Orthorhombic TaMoIr2Si2 from first principles

The starting structure is that of TaIrSi (Pnma), with half of the Ta replaced by Mo in one ordered arrangement.

Method
Structure relaxed by PBEsol in the program VASP. Relaxed separately: the machine-learned potential SevenNet-l3i5 and r2SCAN (VASP).

Computing times, on virtual CPUs of a shared server
Method | k-points | One run
PBEsol (VASP) | 9×5×5 | 2.8 min on 6 CPUs
r2SCAN (VASP) | 9×5×5 | 2.3 min on 12 CPUs
SevenNet-l3i5 | n/a | under 1 s on 1 CPU
One run is the wall time to compute the 12-atom cell from scratch, at fixed geometry with those k-points, plus any analysis of its bands, orbitals and charges, which differs between methods.

The density of states is a broadened average over interpolated bands, and can be 20% or more from the value at the Fermi level itself. Bulk TaMoIr2Si2 was computed with parallel spins. At its relaxed geometry under PBEsol, one antiparallel start ends within 15 meV per magnetic atom, so the true order is left open.

Structure
The crystal is orthorhombic (Pmc21). Its primitive cell in fractional coordinates:
a, b, c = 3.799, 7.176, 6.298 Å; α, β, γ = 90°, 90°, 90°
Si 0.5 0.618 0.769
Si 0.5 0.382 0.269
Si 0 0.8692 0.2342
Si 0 0.1308 0.7342
Mo 0 0.5801 0.4732
Mo 0 0.4199 0.9732
Ta 0.5 0.0822 0.0259
Ta 0.5 0.9178 0.5259
Ir 0.5 0.6898 0.1464
Ir 0.5 0.3102 0.6464
Ir 0 0.1846 0.3514
Ir 0 0.8154 0.8514

Properties
Formation energy (eV/atom): PBEsol gives −0.710, SevenNet-l3i5 gives −0.711
Spin moment per atom (μB): PBEsol gives 0.08, r2SCAN gives 0.13
Volume per atom (Å³): PBEsol gives 14.31, SevenNet-l3i5 gives 14.72
Bulk modulus (GPa): SevenNet-l3i5 gives 229
Density of states within 0.4 eV of E_F (states/eV per atom): PBEsol gives 0.50, r2SCAN gives 0.36

It has no band gap in PBEsol, and the states at the Fermi level are mainly Mo d and Ir d.

Stability
At 0 K, SevenNet-l3i5 finds no imaginary vibration in a supercell of 48 atoms.